Relaxed structures: SnSSe

One point defect at a time was put into strained SnSSe: Se vacancy; S-on-Sn antisite; Sn interstitial. The perfect cell has 27 atoms. Its lattice was held, and the atoms relaxed.

SnSSe (P3m1), under +0.8% of biaxial strain in the (0001) plane, relaxed in PBE+D3(BJ) (GPAW):
{"group": "P3m1", "cell": {"a": 3.784, "c": 5.84}, "sites": [["S", "1b", "1/3", "2/3", 0.2567], ["Se", "1a", 0, 0, 0.7351], ["Sn", "1c", "2/3", "1/3", 0.0082]]}

A neutral Se vacancy in SnSSe (P3m1), under +0.8% of biaxial strain in the (0001) plane, 27-atom cell, relaxed in PBE+D3(BJ) (GPAW):
{"group": "R3m", "cell": {"a": 11.351, "c": 17.52}, "sites": [["S", "9b", 0.2122, 0.1061, 0.9125], ["S", "9b", 0.2213, 0.4426, 0.9162], ["S", "9b", 0.2221, 0.1111, 0.5785], ["Se", "3a", 0, 0, 0.0919], ["Se", "3a", 0, 0, 0.4238], ["Se", "18c", 0.0002, 0.3294, 0.7573], ["Sn", "9b", 0.0963, 0.5481, 0.3213], ["Sn", "9b", 0.1098, 0.5549, 0.6679], ["Sn", "9b", 0.1107, 0.2214, 0.3322]]}

A neutral S-on-Sn antisite in SnSSe (P3m1), under +0.8% of biaxial strain in the (0001) plane, 27-atom cell, relaxed in PBE+D3(BJ) (GPAW):
{"group": "R3m", "cell": {"a": 11.351, "c": 17.52}, "sites": [["S", "3a", 0, 0, 0.7889], ["S", "9b", 0.1027, 0.5513, 0.3578], ["S", "9b", 0.1098, 0.5549, 0.0274], ["S", "9b", 0.1106, 0.2211, 0.0254], ["Se", "9b", 0.2044, 0.1022, 0.8646], ["Se", "9b", 0.2213, 0.4425, 0.199], ["Se", "9b", 0.2213, 0.1107, 0.2005], ["Sn", "3a", 0, 0, 0.1092], ["Sn", "3a", 0, 0, 0.4434], ["Sn", "18c", 0.0049, 0.3345, 0.7724]]}

A neutral Sn interstitial in SnSSe (P3m1), under +0.8% of biaxial strain in the (0001) plane, 27-atom cell, relaxed in PBE+D3(BJ) (GPAW):
{"group": "R3m", "cell": {"a": 11.351, "c": 17.52}, "sites": [["S", "9b", 0.0704, 0.5352, 0.3518], ["S", "9b", 0.1072, 0.5536, 0.0237], ["S", "9b", 0.1111, 0.2222, 0.0256], ["Se", "9b", 0.2162, 0.4324, 0.5356], ["Se", "9b", 0.2203, 0.4405, 0.1982], ["Se", "9b", 0.2211, 0.1106, 0.2002], ["Sn", "3a", 0, 0, 0.1088], ["Sn", "3a", 0, 0, 0.4336], ["Sn", "3a", 0, 0, 0.6384], ["Sn", "3a", 0, 0, 0.8009], ["Sn", "18c", 0.0022, 0.3348, 0.7734]]}
